Relaxed structures: ZrRuSi

A uniaxial stress strained ZrRuSi along [11-20]. Positive strain is tensile. The atoms and the rest of the lattice relaxed, so that the only stress is the imposed one.

ZrRuSi (P-62m), relaxed in TM (VASP):
{"group": "P-62m", "cell": {"a": 6.666, "c": 3.676}, "sites": [["Ru", "3g", 0, 0.2441, 0.5], ["Si", "1a", 0, 0, 0], ["Si", "2d", "1/3", "2/3", 0.5], ["Zr", "3f", 0, 0.5862, 0]]}

ZrRuSi (P-62m), +1.5% uniaxial strain along [11-20], relaxed in r2SCAN (VASP):
{"group": "Amm2", "cell": {"a": 3.675, "b": 11.54, "c": 6.78}, "sites": [["Ru", "2b", 0.5, 0, 0.7573], ["Ru", "4e", 0.5, 0.1223, 0.1223], ["Si", "2a", 0, 0, 0.0015], ["Si", "4e", 0.5, 0.1669, 0.5002], ["Zr", "2a", 0, 0, 0.4121], ["Zr", "4d", 0, 0.2065, 0.7921]]}

ZrRuSi (P-62m), +1.5% uniaxial strain along [11-20], relaxed in PBEsol (VASP):
{"group": "Amm2", "cell": {"a": 3.652, "b": 11.472, "c": 6.739}, "sites": [["Ru", "2b", 0.5, 0, 0.7572], ["Ru", "4e", 0.5, 0.1222, 0.1224], ["Si", "2a", 0, 0, 0.0013], ["Si", "4e", 0.5, 0.1669, 0.5002], ["Zr", "2a", 0, 0, 0.412], ["Zr", "4d", 0, 0.2064, 0.7921]]}

ZrRuSi (P-62m), +3% uniaxial strain along [11-20], relaxed in r2SCAN (VASP):
{"group": "Amm2", "cell": {"a": 3.655, "b": 11.51, "c": 6.881}, "sites": [["Ru", "2b", 0.5, 0, 0.7586], ["Ru", "4e", 0.5, 0.1225, 0.1225], ["Si", "2a", 0, 0, 0.0027], ["Si", "4e", 0.5, 0.1671, 0.5005], ["Zr", "2a", 0, 0, 0.4095], ["Zr", "4d", 0, 0.2057, 0.7916]]}

ZrRuSi (P-62m), +3% uniaxial strain along [11-20], relaxed in PBEsol (VASP):
{"group": "Amm2", "cell": {"a": 3.631, "b": 11.445, "c": 6.839}, "sites": [["Ru", "2b", 0.5, 0, 0.7585], ["Ru", "4e", 0.5, 0.1225, 0.1227], ["Si", "2a", 0, 0, 0.0025], ["Si", "4e", 0.5, 0.1671, 0.5005], ["Zr", "2a", 0, 0, 0.4094], ["Zr", "4d", 0, 0.2056, 0.7917]]}

ZrRuSi (P-62m), +4.5% uniaxial strain along [11-20], relaxed in r2SCAN (VASP):
{"group": "Amm2", "cell": {"a": 3.636, "b": 11.481, "c": 6.981}, "sites": [["Ru", "2b", 0.5, 0, 0.76], ["Ru", "4e", 0.5, 0.1228, 0.1224], ["Si", "2a", 0, 0, 0.0038], ["Si", "4e", 0.5, 0.1673, 0.501], ["Zr", "2a", 0, 0, 0.4069], ["Zr", "4d", 0, 0.2049, 0.7912]]}

ZrRuSi (P-62m), +4.5% uniaxial strain along [11-20], relaxed in PBEsol (VASP):
{"group": "Amm2", "cell": {"a": 3.609, "b": 11.419, "c": 6.938}, "sites": [["Ru", "2b", 0.5, 0, 0.7598], ["Ru", "4e", 0.5, 0.1228, 0.1227], ["Si", "2a", 0, 0, 0.0037], ["Si", "4e", 0.5, 0.1672, 0.5009], ["Zr", "2a", 0, 0, 0.4067], ["Zr", "4d", 0, 0.2048, 0.7913]]}

ZrRuSi (P-62m), +4.5% uniaxial strain along [11-20], relaxed in TM (VASP):
{"group": "Amm2", "cell": {"a": 3.61, "b": 11.471, "c": 6.966}, "sites": [["Ru", "2b", 0.5, 0, 0.7596], ["Ru", "4e", 0.5, 0.1229, 0.1226], ["Si", "2a", 0, 0, 0.0036], ["Si", "4e", 0.5, 0.1672, 0.5009], ["Zr", "2a", 0, 0, 0.4063], ["Zr", "4d", 0, 0.2045, 0.7918]]}

ZrRuSi (P-62m), +4.5% uniaxial strain along [11-20], other dimensions held, relaxed in r2SCAN (VASP):
{"group": "Amm2", "cell": {"a": 3.697, "b": 11.57, "c": 6.981}, "sites": [["Ru", "2b", 0.5, 0, 0.7601], ["Ru", "4e", 0.5, 0.1223, 0.1221], ["Si", "2a", 0, 0, 0.0034], ["Si", "4e", 0.5, 0.1673, 0.5009], ["Zr", "2a", 0, 0, 0.4085], ["Zr", "4d", 0, 0.2055, 0.791]]}

ZrRuSi (P-62m), +4.5% uniaxial strain along [11-20], other dimensions held, relaxed in PBEsol (VASP):
{"group": "Amm2", "cell": {"a": 3.675, "b": 11.5, "c": 6.938}, "sites": [["Ru", "2b", 0.5, 0, 0.76], ["Ru", "4e", 0.5, 0.1223, 0.1224], ["Si", "2a", 0, 0, 0.0032], ["Si", "4e", 0.5, 0.1672, 0.5008], ["Zr", "2a", 0, 0, 0.4085], ["Zr", "4d", 0, 0.2055, 0.791]]}
